In4CuO7 (C2/m)

This crystal was modelled from Y4CuO7 (C2/m) by replacing Y by In.

Structure relaxed by r2SCAN in our DFT code. Relaxed separately: the hybrid HSE06 (our DFT code) and PBEsol (our DFT code).

Computing times, on virtual CPUs of a shared AMD EPYC server
Method | k-points | One run
r2SCAN (our DFT code) | 8×8×8 | 3.1 min on 1 CPU
r2SCAN (VASP) | 8×8×8 | not given
PBEsol (our DFT code) | 8×8×8 | 95 s on 1 CPU
TM (VASP) | 8×8×8 | not given
r2SCAN+rVV10 (our DFT code) | 8×8×8 | 88 s on 1 CPU
HSE06 (our DFT code) | 8×8×8 | 58 s on 12 CPUs
PBEsol+DMFT (w2dynamics) | 10×10×10 | not given
One run is the wall time to compute the 12-atom cell from scratch, at fixed geometry with those k-points, plus any analysis of its bands, orbitals and charges, which differs between methods. DMFT's k-points and times are for primitive cells, which can have fewer atoms, and one run covers its bands and all the iterations of its loop.

An atom moved by 0.9 Å as the cell relaxed, so its bonds may not be those that it was built with. The cell's proportions changed by 27% as it relaxed. A machine-learned potential finds that this structure, once disturbed, distorts and gains at least 47 meV per atom. HSE06 tends to make a metal's bands too wide and its moments too large, so a GGA is often nearer to measurement. The density of states is a broadened average over interpolated bands, and can be 20% or more from the value at the Fermi level itself.

Monoclinic, C2/m (No. 12), with a = 11.714 Å, b = 3.686 Å, c = 9.278 Å, β = 125.5°
O 2b (0, 1/2, 0), 4i (0.1622, 0, 0.007), 4i (0.2322, 0, 0.599), 4i (0.4058, 0, 0.314)
Cu 2a (0, 0, 0)
In 4i (0.7556, 0, 0.152), 4i (0.3794, 0, 0.529)

Property | Method and value
Formation energy (eV/atom) | r2SCAN gives −1.465, HSE06 gives −1.237, PBEsol gives −1.298
Volume per atom (Å³) | r2SCAN gives 13.60, HSE06 gives 13.66, PBEsol gives 13.63
Bulk modulus (GPa) | PBEsol gives 110
Density of states within 0.4 eV of E_F (states/eV per atom) | r2SCAN gives 0.08, HSE06 gives 0.07, PBEsol gives 0.09
Shear modulus (GPa) | PBEsol gives 34
Debye temperature from elasticity (K) | PBEsol gives 320

It has no band gap in r2SCAN. It has none in HSE06 either. Dynamical mean-field theory (PBEsol+DMFT in w2dynamics; U = 9.4 eV and J = 0.98 eV on Cu d; a static U of 8 eV on O p) describes the paramagnet at 600 K. Such results depend on U and J, and some true Mott insulators stay metals. The paramagnet is a Fermi liquid. It has a mass enhancement of 1.9 and no large unscreened d moment.

At 0 K, PBEsol finds it unstable, with imaginary vibration at the zone centre (down to 124i cm⁻¹).